Relaxed structures: Ga3AlN3P

The amount of Zn in Ga3AlN3P was varied, by putting it in place of one Ga atom (site 3 of 3) in cells of 48, 32 and 16 atoms. In each cell the atoms and the lattice relaxed.

Ga3AlN3P (Cm), relaxed in LDA+U (VASP):
{"group": "Cm", "cell": {"a": 12.243, "b": 3.304, "c": 5.713, "beta": 117.69}, "sites": [["Al", "2a", 0.2487, 0, 0.5862], ["Ga", "2a", 0.0024, 0.5, 0.1978], ["Ga", "2a", 0.2686, 0.5, 0.0933], ["Ga", "2a", 0.4791, 0.5, 0.6185], ["N", "2a", 0.0656, 0, 0.4053], ["N", "2a", 0.2998, 0.5, 0.4723], ["N", "2a", 0.3217, 0, 0.9839], ["P", "2a", 0.0642, 0.5, 0.8927]]}

Ga3AlN3P (Cm), relaxed in r2SCAN+D4 (our DFT code):
{"group": "Cm", "cell": {"a": 12.295, "b": 3.322, "c": 5.743, "beta": 117.71}, "sites": [["Al", "2a", 0.2487, 0, 0.5861], ["Ga", "2a", 0.0023, 0.5, 0.1974], ["Ga", "2a", 0.2684, 0.5, 0.0933], ["Ga", "2a", 0.4795, 0.5, 0.6191], ["N", "2a", 0.0659, 0, 0.4053], ["N", "2a", 0.2999, 0.5, 0.4734], ["N", "2a", 0.3212, 0, 0.9829], ["P", "2a", 0.064, 0.5, 0.8924]]}

Zn substituting for Ga (site 3 of 3) in Ga3AlN3P (Cm), 5.56% Zn, spin-polarized, relaxed in r2SCAN (our DFT code):
48
Lattice="-6.2105 4.9156 -0.0136 6.2105 4.9156 0.0136 -0.755 -4.9156 -10.2552" pbc="T T T"
Al -4.099 -1.638 -9.804
Al 2.112 -0.001 -9.791
Al -4.083 1.639 -9.814
Ga -1.32 0.017 -9.261
Ga -1.32 3.26 -9.261
Ga -1.317 -3.277 -9.247
N -2.351 1.639 -8.929
N -2.341 -1.632 -8.841
N 3.869 -0.007 -8.827
N 0.531 0.005 -8.509
N -5.69 1.639 -8.531
N 0.531 3.272 -8.509
Ga 0.601 -1.637 -7.392
Ga 0.599 1.639 -7.368
Ga 0.601 4.914 -7.392
Ga -2.301 -1.587 -6.875
Zn -2.157 1.639 -6.926
Ga -2.301 4.864 -6.875
P -3.652 0.09 -6.337
P 2.582 1.639 -6.324
P -3.652 3.188 -6.337
N -0.665 -1.63 -5.783
N -0.665 4.907 -5.783
N -0.569 1.639 -5.723
Al -0.588 0.015 -4.674
Al -0.588 3.262 -4.674
Al -0.611 6.554 -4.68
Ga -4.025 3.275 -4.157
Ga 2.183 1.639 -4.14
Ga 2.186 4.918 -4.143
N 1.173 -0.002 -3.704
N 1.173 3.279 -3.704
N 1.15 6.554 -3.704
N -2.186 0.001 -3.393
N -2.186 3.276 -3.393
N -2.187 6.554 -3.392
Ga -2.13 1.639 -2.28
Ga 4.083 3.28 -2.265
Ga -2.127 4.913 -2.278
Ga 1.197 3.274 -1.755
Ga -5.014 4.919 -1.768
Ga 1.185 6.554 -1.75
P -0.182 1.639 -1.183
P -0.174 4.905 -1.192
P -0.174 8.203 -1.192
N 2.817 3.282 -0.66
N -3.394 4.911 -0.674
N 2.817 6.554 -0.653

Zn substituting for Ga (site 3 of 3) in Ga3AlN3P (Cm), 5.56% Zn, spin-polarized, relaxed in PBEsol (our DFT code):
48
Lattice="-6.208 4.9092 -0.0152 6.208 4.9092 0.0152 -0.7574 -4.9092 -10.2472" pbc="T T T"
Al -4.101 -1.635 -9.796
Al 2.107 -0.002 -9.781
Al -4.089 1.636 -9.803
Ga -1.325 0.014 -9.251
Ga -1.325 3.258 -9.251
Ga -1.326 -3.273 -9.235
N -2.354 1.636 -8.917
N -2.346 -1.628 -8.83
N 3.862 -0.008 -8.815
N 0.526 0.004 -8.504
N -5.695 1.636 -8.528
N 0.526 3.269 -8.504
Ga 0.598 -1.634 -7.387
Ga 0.6 1.636 -7.367
Ga 0.598 4.907 -7.387
Ga -2.301 -1.577 -6.864
Zn -2.129 1.636 -6.927
Ga -2.301 4.85 -6.864
P -3.65 0.111 -6.337
P 2.58 1.636 -6.319
P -3.65 3.162 -6.337
N -0.661 -1.627 -5.78
N -0.661 4.899 -5.78
N -0.561 1.636 -5.721
Al -0.591 0.013 -4.669
Al -0.591 3.259 -4.669
Al -0.615 6.546 -4.676
Ga -4.029 3.271 -4.156
Ga 2.175 1.636 -4.137
Ga 2.179 4.911 -4.141
N 1.169 -0.002 -3.7
N 1.169 3.275 -3.7
N 1.145 6.546 -3.7
N -2.19 0 -3.394
N -2.19 3.273 -3.394
N -2.193 6.546 -3.393
Ga -2.131 1.636 -2.282
Ga 4.079 3.275 -2.264
Ga -2.129 4.907 -2.279
Ga 1.201 3.27 -1.751
Ga -5.007 4.912 -1.766
Ga 1.192 6.546 -1.746
P -0.185 1.636 -1.18
P -0.176 4.9 -1.191
P -0.176 8.191 -1.191
N 2.822 3.277 -0.66
N -3.386 4.905 -0.675
N 2.824 6.546 -0.653

Zn substituting for Ga (site 3 of 3) in Ga3AlN3P (Cm), 5.56% Zn, spin-polarized, relaxed in r2SCAN+D4 (our DFT code):
48
Lattice="-6.1891 4.8988 -0.0153 6.1891 4.8988 0.0153 -0.7553 -4.8988 -10.2194" pbc="T T T"
Al -4.087 -1.632 -9.769
Al 2.102 -0.001 -9.754
Al -4.073 1.633 -9.778
Ga -1.318 -3.266 -9.215
Ga -1.32 0.016 -9.228
Ga -1.32 3.25 -9.228
N -2.348 1.633 -8.897
N -2.337 -1.626 -8.81
N 3.852 -0.007 -8.795
N 0.526 0.005 -8.48
N -5.673 1.633 -8.505
N 0.526 3.261 -8.48
Ga 0.596 -1.631 -7.367
Ga 0.596 4.897 -7.367
Ga 0.595 1.633 -7.343
Zn -2.144 1.633 -6.902
Ga -2.293 -1.58 -6.849
Ga -2.293 4.846 -6.849
P -3.641 0.093 -6.318
P 2.571 1.633 -6.302
P -3.641 3.173 -6.318
N -0.661 -1.624 -5.762
N -0.661 4.89 -5.762
N -0.565 1.633 -5.702
Al -0.588 0.015 -4.656
Al -0.588 3.251 -4.656
Al -0.61 6.532 -4.662
Ga 2.172 1.633 -4.126
Ga -4.014 3.263 -4.144
Ga 2.175 4.901 -4.129
N 1.166 -0.002 -3.691
N 1.166 3.268 -3.691
N 1.143 6.532 -3.691
N -2.18 0 -3.384
N -2.18 3.266 -3.384
N -2.182 6.532 -3.383
Ga -2.124 1.633 -2.274
Ga 4.067 3.268 -2.257
Ga -2.122 4.896 -2.272
Ga -4.995 4.902 -1.762
Ga 1.194 3.263 -1.747
Ga 1.183 6.532 -1.742
P -0.182 1.633 -1.18
P -0.175 4.889 -1.188
P -0.175 8.175 -1.188
N 2.809 3.27 -0.656
N -3.38 4.894 -0.671
N 2.81 6.532 -0.649

Zn substituting for Ga (site 3 of 3) in Ga3AlN3P (Cm), 8.33% Zn, relaxed in r2SCAN (our DFT code):
32
Lattice="2.7334 -3.2502 -5.137 2.7334 3.2502 -5.137 9.7134 3.2502 5.1643" pbc="T T T"
Ga 6.861 0.002 -7.4
Ga 3.954 0 -6.894
Zn 10.301 1.625 -6.947
N 5.56 0.004 -5.808
Al 5.639 -1.625 -4.684
Al 5.623 1.625 -4.67
Al 11.826 3.241 -4.659
Ga 2.202 -1.625 -4.13
Ga 8.383 -0.007 -4.146
Ga 8.383 3.258 -4.146
N 7.354 1.625 -3.689
N 13.609 3.256 -3.675
N 4.033 -1.625 -3.408
N 4.035 1.625 -3.393
N 10.235 3.255 -3.369
Ga 4.127 -0.002 -2.263
Ga 10.264 1.625 -2.257
Ga 10.283 4.875 -2.233
Ga 1.22 0 -1.757
Ga 7.362 1.625 -1.721
P 6.072 -0.1 -1.184
P 12.238 1.625 -1.169
P 6.072 3.351 -1.184
P 12.257 4.875 -1.161
N 2.827 -0.004 -0.671
N 9.03 1.625 -0.637
N 9.137 4.875 -0.571
Al 9.092 3.259 0.478
Ga 11.902 4.875 1.034
N 4.626 1.625 1.333
N 10.876 3.244 1.462
N 7.502 3.245 1.768

Zn substituting for Ga (site 3 of 3) in Ga3AlN3P (Cm), 8.33% Zn, relaxed in PBEsol (our DFT code):
32
Lattice="2.732 -3.244 -5.1346 2.732 3.244 -5.1346 9.712 3.244 5.1638" pbc="T T T"
Ga 6.86 0.003 -7.394
Zn 10.328 1.622 -6.955
Ga 3.959 -0.001 -6.889
N 5.565 0.003 -5.805
Al 5.633 -1.622 -4.678
Al 5.62 1.622 -4.664
Al 11.82 3.236 -4.655
Ga 2.197 -1.622 -4.127
Ga 8.377 -0.003 -4.144
Ga 8.377 3.247 -4.144
N 7.346 1.622 -3.676
N 13.601 3.25 -3.67
N 4.027 -1.622 -3.408
N 4.031 1.622 -3.391
N 10.23 3.248 -3.372
Ga 4.128 -0.003 -2.26
Ga 10.253 1.622 -2.257
Ga 10.282 4.866 -2.239
Ga 1.227 0.001 -1.754
Ga 7.347 1.622 -1.707
P 6.075 -0.126 -1.183
P 12.228 1.622 -1.168
P 6.075 3.37 -1.183
P 12.251 4.866 -1.157
N 2.833 -0.003 -0.67
N 9.027 1.622 -0.638
N 9.144 4.866 -0.574
Al 9.088 3.252 0.479
Ga 11.896 4.866 1.039
N 4.626 1.622 1.333
N 10.869 3.238 1.465
N 7.498 3.24 1.762

Zn substituting for Ga (site 3 of 3) in Ga3AlN3P (Cm), 8.33% Zn, relaxed in r2SCAN+D4 (our DFT code):
32
Lattice="2.7225 -3.2397 -5.1184 2.7225 3.2397 -5.1184 9.6819 3.2397 5.1494" pbc="T T T"
Ga 6.833 0.002 -7.372
Ga 3.938 0 -6.868
Zn 10.272 1.62 -6.921
N 5.541 0.004 -5.784
Al 5.616 -1.62 -4.665
Al 5.601 1.62 -4.651
Al 11.785 3.231 -4.637
Ga 2.191 -1.62 -4.117
Ga 8.352 -0.007 -4.129
Ga 8.352 3.246 -4.129
N 7.327 1.62 -3.672
N 13.559 3.246 -3.658
N 4.017 -1.62 -3.396
N 4.02 1.62 -3.381
N 10.2 3.245 -3.357
Ga 4.11 -0.002 -2.254
Ga 10.229 1.62 -2.247
Ga 10.25 4.859 -2.224
Ga 1.216 0 -1.749
Ga 7.338 1.62 -1.71
P 6.051 -0.104 -1.18
P 12.195 1.62 -1.163
P 6.051 3.344 -1.18
P 12.216 4.859 -1.153
N 2.819 -0.004 -0.666
N 9 1.62 -0.631
N 9.108 4.859 -0.566
Al 9.062 3.248 0.481
Ga 11.859 4.859 1.033
N 4.609 1.62 1.329
N 10.837 3.233 1.46
N 7.477 3.234 1.761

Zn substituting for Ga (site 3 of 3) in Ga3AlN3P (Cm), 16.7% Zn, relaxed in r2SCAN (our DFT code):
16
Lattice="-3.5112 1.5952 -5.1853 -6.2564 -1.5912 -0.0157 -2.7478 3.1884 5.1694" pbc="T T T"
N -5.122 1.589 -3.837
N -8.488 1.593 -3.459
Ga -8.399 0.011 -2.284
Zn -4.869 1.608 -1.866
P -6.432 0.125 -1.215
P -6.465 3.068 -1.207
N -9.706 3.184 -0.705
N -3.339 1.605 -0.632
Al -3.352 0.01 0.442
Al -9.62 1.59 0.447
Ga -6.827 -0.001 0.975
Ga -6.814 3.191 0.994
N -7.87 1.6 1.458
N -4.958 3.193 1.747
Ga -4.917 1.587 2.882
Ga -7.83 1.588 3.406

Zn substituting for Ga (site 3 of 3) in Ga3AlN3P (Cm), 16.7% Zn, relaxed in PBEsol (our DFT code):
16
Lattice="-3.51 1.5914 -5.1816 -6.2517 -1.5881 -0.0176 -2.7439 3.1808 5.1637" pbc="T T T"
N -5.119 1.585 -3.839
N -8.488 1.59 -3.466
Ga -8.386 0.012 -2.289
Zn -4.831 1.609 -1.881
P -6.421 0.161 -1.218
P -6.462 3.023 -1.207
N -9.702 3.175 -0.709
N -3.325 1.602 -0.636
Al -3.357 0.009 0.442
Al -9.613 1.587 0.449
Ga -6.826 0.004 0.969
Ga -6.81 3.178 0.994
N -7.874 1.595 1.466
N -4.954 3.184 1.744
Ga -4.918 1.581 2.882
Ga -7.841 1.58 3.415

Zn substituting for Ga (site 3 of 3) in Ga3AlN3P (Cm), 16.7% Zn, relaxed in LDA+U (VASP):
16
Lattice="-3.4674 1.5768 -5.1182 -6.1844 -1.5754 -0.0122 -2.7178 3.1521 5.1055" pbc="T T T"
N -5.056 1.573 -3.757
N -8.393 1.576 -3.416
Ga -8.289 0.009 -2.252
Zn -4.762 1.59 -1.873
P -6.338 0.188 -1.202
P -6.371 2.967 -1.192
N -3.322 1.584 -0.653
N -9.595 3.147 -0.694
Al -3.322 0.011 0.443
Al -9.518 1.566 0.447
Ga -6.752 0.004 0.963
Ga -6.739 3.148 0.987
N -7.795 1.578 1.455
N -4.901 3.153 1.733
Ga -4.862 1.566 2.861
Ga -7.769 1.567 3.385

Zn substituting for Ga (site 3 of 3) in Ga3AlN3P (Cm), 16.7% Zn, relaxed in r2SCAN+D4 (our DFT code):
16
Lattice="-3.5008 1.5893 -5.1696 -6.2347 -1.5855 -0.0179 -2.7364 3.1768 5.1516" pbc="T T T"
N -5.107 1.583 -3.827
N -8.46 1.587 -3.454
Ga -8.369 0.011 -2.28
Zn -4.845 1.604 -1.864
P -6.408 0.131 -1.215
P -6.444 3.051 -1.206
N -9.672 3.172 -0.705
N -3.324 1.6 -0.63
Al -3.342 0.009 0.441
Al -9.586 1.584 0.445
Ga -6.804 0 0.968
Ga -6.79 3.179 0.988
N -7.846 1.593 1.453
N -4.94 3.181 1.738
Ga -4.9 1.581 2.871
Ga -7.804 1.581 3.396
